Ag4ClI3 (P3m1)

The starting structure is that of AgI (P6_3mc), with 1/4 of the I replaced by Cl in one ordered arrangement.

The geometry is from PBE+D3(BJ) (VASP, 450 eV cutoff) under symmetry constraints. Single-point runs followed with the hybrid HSE06@PBE (GPAW). Values from the machine-learned potential PET-MAD-S 1.6+D3(BJ) follow a separate relaxation.

Computing times, on virtual CPUs of a shared server
Method | k-points | One run
PBE+D3(BJ) (VASP) | 7×7×2 | not given
r2SCAN (Quantum ESPRESSO) | 7×7×2 | 5.5 min on 6 CPUs
HSE06@PBE (GPAW) | 4×4×1 | not given
PET-MAD-S 1.6+D3(BJ) | n/a | under 1 s on 1 CPU
One run is the wall time to compute the 8-atom cell from scratch, at fixed geometry with those k-points, plus any analysis of its bands, orbitals and charges, which differs between methods.

Spin-orbit coupling is left out of the properties listed below, though the crystal holds I. The formation energy's elemental references include the I2 molecule.

The crystal is trigonal (P3m1). Its primitive cell in POSCAR format:
Ag4ClI3
1.0
3.8116 0 -2.2006
-3.8116 0 -2.2006
0 13.99 0
Cl Ag I
1 4 3
Direct
0 0 0.0157
0 0 0.3106
0.6667 0.3333 0.4215
0.3333 0.6667 0.9505
0 0 0.8277
0.6667 0.3333 0.2159
0.3333 0.6667 0.7409
0 0 0.5172

At 0 K, PBE+D3(BJ) finds a vibration that is very soft or unstable.

Property | PBE+D3(BJ) | HSE06@PBE | PET-MAD-S 1.6+D3(BJ)
Band gap (eV) | 1.10 | 2.04 | n/a
Formation energy (eV/atom) | −0.385 | n/a | −0.465
Volume per atom (Å³) | 29.34 | n/a | 30.07
Bulk modulus (GPa) | 20 | n/a | 20
Harmonic-mean electron mass (m_e) | 0.235 | n/a | n/a

In PBE+D3(BJ) the gap is direct; the valence edge is mainly I p and Ag d. The tight-binding model GFN1-xTB has no result, as it relaxes the crystal to another structure.